Relaxed structures: ScZnIn2

In ScZnIn2, every Zn atom was replaced by Li, Cd or Hg. Each began in the structure of ScZnIn2, and the atoms and the lattice relaxed within its symmetry.

ScZnIn2 (P4/mmm), relaxed in PBEsol (GPAW):
{"group": "P4/mmm", "cell": {"a": 4.307, "c": 4.226}, "sites": [["In", "2e", 0, 0.5, 0.5], ["Sc", "1a", 0, 0, 0], ["Zn", "1c", 0.5, 0.5, 0]]}

ScZnIn2 (P4/mmm), relaxed in optPBE-vdW (VASP):
{"group": "P4/mmm", "cell": {"a": 4.418, "c": 4.317}, "sites": [["In", "2e", 0, 0.5, 0.5], ["Sc", "1a", 0, 0, 0], ["Zn", "1c", 0.5, 0.5, 0]]}

ScLiIn2 (P4/mmm), relaxed in PBEsol (GPAW):
{"group": "P4/mmm", "cell": {"a": 4.706, "c": 3.675}, "sites": [["In", "2e", 0, 0.5, 0.5], ["Li", "1c", 0.5, 0.5, 0], ["Sc", "1a", 0, 0, 0]]}

ScLiIn2 (P4/mmm), relaxed in optPBE-vdW (VASP):
{"group": "P4/mmm", "cell": {"a": 4.829, "c": 3.707}, "sites": [["In", "2e", 0, 0.5, 0.5], ["Li", "1c", 0.5, 0.5, 0], ["Sc", "1a", 0, 0, 0]]}

ScCdIn2 (P4/mmm), relaxed in PBEsol (GPAW):
{"group": "P4/mmm", "cell": {"a": 4.426, "c": 4.311}, "sites": [["Cd", "1c", 0.5, 0.5, 0], ["In", "2e", 0, 0.5, 0.5], ["Sc", "1a", 0, 0, 0]]}

ScCdIn2 (P4/mmm), relaxed in optPBE-vdW (VASP):
{"group": "P4/mmm", "cell": {"a": 4.544, "c": 4.409}, "sites": [["Cd", "1c", 0.5, 0.5, 0], ["In", "2e", 0, 0.5, 0.5], ["Sc", "1a", 0, 0, 0]]}

ScHgIn2 (P4/mmm), relaxed in PBEsol (GPAW):
{"group": "P4/mmm", "cell": {"a": 4.426, "c": 4.35}, "sites": [["Hg", "1c", 0.5, 0.5, 0], ["In", "2e", 0, 0.5, 0.5], ["Sc", "1a", 0, 0, 0]]}

ScHgIn2 (P4/mmm), relaxed in optPBE-vdW (VASP):
{"group": "P4/mmm", "cell": {"a": 4.54, "c": 4.455}, "sites": [["Hg", "1c", 0.5, 0.5, 0], ["In", "2e", 0, 0.5, 0.5], ["Sc", "1a", 0, 0, 0]]}

ScCdIn2 (P4/mmm), held on the lattice of ScZnIn2, relaxed in r2SCAN (VASP):
{"group": "P4/mmm", "cell": {"a": 4.359, "c": 4.277}, "sites": [["Cd", "1c", 0.5, 0.5, 0], ["In", "2e", 0, 0.5, 0.5], ["Sc", "1a", 0, 0, 0]]}

ScCdIn2 (P4/mmm), held on the lattice of ScZnIn2, relaxed in PBEsol (GPAW):
{"group": "P4/mmm", "cell": {"a": 4.307, "c": 4.226}, "sites": [["Cd", "1c", 0.5, 0.5, 0], ["In", "2e", 0, 0.5, 0.5], ["Sc", "1a", 0, 0, 0]]}

ScCdIn2 (P4/mmm), held on the lattice of ScZnIn2, relaxed in optPBE-vdW (VASP):
{"group": "P4/mmm", "cell": {"a": 4.418, "c": 4.317}, "sites": [["Cd", "1c", 0.5, 0.5, 0], ["In", "2e", 0, 0.5, 0.5], ["Sc", "1a", 0, 0, 0]]}
